Crystal record: MnCo7 (Fm-3m)

This crystal was derived from MnNi7 (Fm-3m) by replacing Ni by Co.

We optimised the atoms and lattice with plane-wave r2SCAN in our DFT code, keeping the symmetry. For comparison we relaxed it with the hybrid HSE06 (our DFT code) and PBEsol (our DFT code).

Computing times, on virtual CPUs of a shared AMD EPYC server
Method | k-points | One run
r2SCAN (our DFT code) | 9×9×9 | 86 s on 1 CPU
PBEsol (our DFT code) | 9×9×9 | 49 s on 1 CPU
TM (VASP) | 9×9×9 | not given
r2SCAN+rVV10 (our DFT code) | 9×9×9 | 37 s on 1 CPU
HSE06 (our DFT code) | 7×7×7 | 38 s on 12 CPUs
HSE03 (our DFT code) | 7×7×7 | 32 s on 12 CPUs
RPA@PBEsol (VASP) | n/a | not given
PBEsol+DMFT (w2dynamics) | 14×14×14 | not given
One run is the wall time to compute the 8-atom cell from scratch, at fixed geometry with those k-points, plus any analysis of its bands, orbitals and charges, which differs between methods. The RPA's time for a cell covers about twenty starts of its program, on the primitive cell and several k-meshes, which count as one run. DMFT's k-points and times are for primitive cells, which can have fewer atoms, and one run covers its bands and all the iterations of its loop.

r2SCAN tends to overstate a metal's moments. The formation energy's elemental references include antiferromagnetic fcc Mn. HSE06 tends to make a metal's bands too wide and its moments too large, so a GGA is often nearer to measurement. The density of states is a broadened average over interpolated bands, and can be 20% or more from the value at the Fermi level itself. Bulk MnCo7 was computed with parallel spins. At its relaxed geometry under PBEsol, one antiparallel start ends about 50 meV per magnetic atom higher, and no other order was tried. That test may not hold for r2SCAN, which finds much larger moments.

The crystal is cubic (Fm-3m). Its primitive cell in extended XYZ format, in Å:
8
Lattice="-2.5098 -2.5098 3.5493 -2.5098 2.5098 3.5493 -5.0195 0 0" pbc="T T T"
Mn 0 0 0
Co -5.02 0 3.549
Co -1.255 -1.255 1.775
Co -3.765 -1.255 1.775
Co -3.765 1.255 1.775
Co -1.255 1.255 1.775
Co -2.51 0 3.549
Co -2.51 0 0

Property | r2SCAN | HSE06 | PBEsol
Formation energy (eV/atom) | −0.029 | −0.199 | 0.059
Spin moment per atom (μB) | 2.00 | 2.02 | 1.47
Volume per atom (Å³) | 11.18 | 12.00 | 10.41
Bulk modulus (GPa) | n/a | n/a | 193
Density of states at E_F (states/eV per atom) | 0.63 | 0.35 | 1.44
Shear modulus (GPa) | n/a | n/a | 114

It has no band gap in r2SCAN, and the states at the Fermi level are mainly Co d. It has none in HSE06 or HSE03 either. LDA in the program VASP disagrees on the spin moment per atom, giving 0.18 μB. The force field MEAM disagrees on the shear modulus, giving 80 GPa. Dynamical mean-field theory (PBEsol+DMFT in w2dynamics; U = 7.3 eV and J = 0.88 eV on Co d; U = 6 eV and J = 0.76 eV on Mn d) describes the paramagnet at 600 K. Such results depend on U and J. The paramagnet is a metal whose carriers scatter off the localised d electrons of Mn, so no mass enhancement is given. It has unscreened d moments of up to 2.9 μB.

At 0 K, r2SCAN finds no imaginary vibration at the zone centre. The RPA's numerical error is about 5 meV per atom in a crystal with a clear gap and 15 in one without (40 in a magnetic metal), or at times three times that, so it doesn't resolve smaller differences. Its formation energies count from magnetic elements whose own energies can be 0.1 to 0.2 eV per atom off. In RPA@PBEsol (VASP), at the r2SCAN geometry and so with some strain energy, this crystal's formation energy from the elements is 0.003 eV/atom.